Crystal record: ThBi (R-3m)

ThBi was built from ThBi (Pm-3m) by relaxing it anew from the CuPt type structure.

Method
We optimised the atoms and lattice with plane-wave PBEsol in our DFT code, keeping the symmetry. For comparison we relaxed it with SOGGA11 (VASP).

Computing times, on virtual CPUs of a shared Intel Xeon server
Method | k-points | One run
PBEsol (our DFT code) | 11×11×11 | 24 s on 1 CPU
SOGGA11 (VASP) | 11×11×11 | not given
One run is the wall time to compute the 2-atom cell from scratch, at fixed geometry with those k-points, plus any analysis of its bands, orbitals and charges, which differs between methods.

A machine-learned potential finds that this structure, once disturbed, distorts and gains at least 7 meV per atom. The Fermi velocity is from interpolated bands, which at times puts it 10 to 20% too low. SOGGA11 is a GGA of the Minnesota family, which keeps the gradient expansion to second order and was otherwise fitted to molecules. The density of states is a broadened average over interpolated bands, and can be 20% or more from the value at the Fermi level itself.

Structure
The crystal is trigonal (R-3m). Its primitive cell in extended XYZ format, in Å:
2
Lattice="-1.8133 3.1407 0 3.6266 0 0 1.8133 -1.0469 -5.2508" pbc="T T T"
Th 0 0 0
Bi 1.813 1.047 -2.625

Properties
Property | PBEsol | SOGGA11
Formation energy (eV/atom) | −0.295 | −0.264
Volume per atom (Å³) | 29.90 | 28.79
Density of states at E_F (states/eV per atom) | 1.06 | 0.97
Highest phonon at Γ (cm⁻¹) | 135 | 127
Mean Fermi velocity (10⁵ m/s) | 5.5 | 6.2

It has no band gap in PBEsol, and the states at the Fermi level are mainly Th d, Bi p and Th f. The hybrid HSE06 in our DFT code has no result, as it relaxes the crystal to another structure. The machine-learned potential PET-MAD-S 1.6 has no result, as it relaxes the crystal to another structure.

Experiment
A sample of this composition has been made, with a cell that fits Pm-3m (quoted by Kanchana et al., 2014).

Stability
At 0 K, PBEsol finds almost no stiffness against one strain. In PBEsol another structure, of space group Pm-3m, lies 299 meV/atom lower.